Tl4Fe3CoO8 (P2)

The starting structure is that of Li4Cr3FeO8 (P2/m), with Fe replaced by Co, Cr replaced by Fe, and Li replaced by Tl.

VASP relaxed the atoms and the lattice in PBE+U, with PBE PAW potentials (O, Fe_pv, Co, Tl_d), a 520 eV cutoff, Gaussian smearing of 0.05 eV, U = 5.3 eV on Fe d, U = 3.32 eV on Co d and 5×4×4 k-points along the computed cell's own vectors. r2SCAN was run once at that geometry, with no U, from the same starting spins. The spins are collinear and spin–orbit coupling is left out, so no moment has an orbital part. An atom's moment is the part within a sphere round it, so the atoms' moments needn't add up to the cell's. In a test, such moments on V to Ni lay typically 0.2 to 0.4 μB from measured ordered moments. In a test, a search of spin orders like the one below ended with antiparallel spins for three in four known antiferromagnets, and with parallel ones for seven in eight ferromagnets.

Computing times, on virtual CPUs of a shared server
Method | k-points | Work | Runs | Total CPU time
PBE+U (VASP) | 5×4×4 | 1 cell of 16 atoms, relaxed | 33 | 26 h
r2SCAN (VASP) | 5×4×4 | 1 cell of 16 atoms, fixed geometry | 1 | 60 min
A total includes any relaxation, mostly from another method's geometry, and further runs for band edges, spin states, other properties or references, whose cells and meshes can differ.

A machine-learned potential finds that the relaxed structure, once disturbed, distorts and gains about 142 meV per atom or more. The atoms moved far, or the cell changed much in shape, as it relaxed. So its bonds may not be those of the starting structure. The relaxed crystal lies within 0.1 Å of the higher symmetry P2/m. In a test of crystals so near a higher symmetry, about one in twenty had stopped over 1 meV per atom short of its minimum. In a metal, r2SCAN tends to overstate moments. The PBE+U formation energy is against the pure elements, each relaxed by the same method but with no U on Fe or Co. It includes the fitted corrections of Wang et al. (2021) that the Materials Project uses: −0.687 eV for each O, −2.256 eV for each Fe and −1.638 eV for each Co. In a test on known compounds, such values lay typically 0.05 eV per atom from measured enthalpies, and over 0.18 in one case of ten. It doesn't show whether the crystal is stable against other compounds.

The crystal is monoclinic, P2 (No. 3), with a = 5.445 Å, b = 6.326 Å, c = 6.683 Å, β = 105.9°. These and the sites are of the conventional cell, and the computed one has 16 atoms.

Element | Site | Position | Spin moment in PBE+U (μB) | Spin moment in r2SCAN (μB)
O | 2e | 0.2226, 0.0018, 0.1557 | −0.12 | −0.12
O | 2e | 0.2196, 0.5011, 0.1606 | 0.08 | 0.08
O | 2e | 0.7202, 0.2497, 0.1580 | 0.05 | 0.10
O | 2e | 0.7196, 0.7482, 0.1577 | −0.11 | −0.12
Fe | 1c | 1/2, 0.4983, 0 | 4.26 | 4.01
Fe | 1a | 0, 0.2525, 0 | 4.26 | 4.05
Fe | 1a | 0, 0.7522, 0 | −4.26 | −4.05
Co | 1c | 1/2, 0.9981, 0 | −3.03 | −2.93
Tl | 1b | 0, 0.9992, 1/2 | 0.00 | 0.00
Tl | 1b | 0, 0.4991, 1/2 | −0.01 | −0.01
Tl | 1d | 1/2, 0.2487, 1/2 | −0.01 | 0.00
Tl | 1d | 1/2, 0.7504, 1/2 | 0.00 | 0.00

Property | Method and value
Net spin moment of the 16-atom cell | PBE+U gives 1.00 μB, r2SCAN gives 0.99 μB
Formation energy | PBE+U gives −1.169 eV/atom
Volume | PBE+U gives 13.84 Å³ per atom

In PBE+U the state given has antiparallel spins that don't cancel, and no gap or one of under 0.1 eV. Its spins started with sizes of 5 μB on Fe and 4 μB on Co. The crystal was first relaxed from a start with parallel spins, and two other patterns of signs were then tried at that geometry. The lower lay 21 meV per atom of Co or Fe below the first state, so it was relaxed in its turn and is the one given. The first had parallel spins, with a net moment of 17.00 μB for this cell. An order that wasn't tried may lie lower. The same was done from low starting moments on Co, which ended 3 meV per atom higher, with no moment on Co. The relaxation kept the symmetry of the atoms and their starting spins. Any distortions of under 0.02 Å were then averaged out. The crystal started in the space group P2/m and ended in P2. That change may belong to this one state at 0 K, and need not be seen in a sample.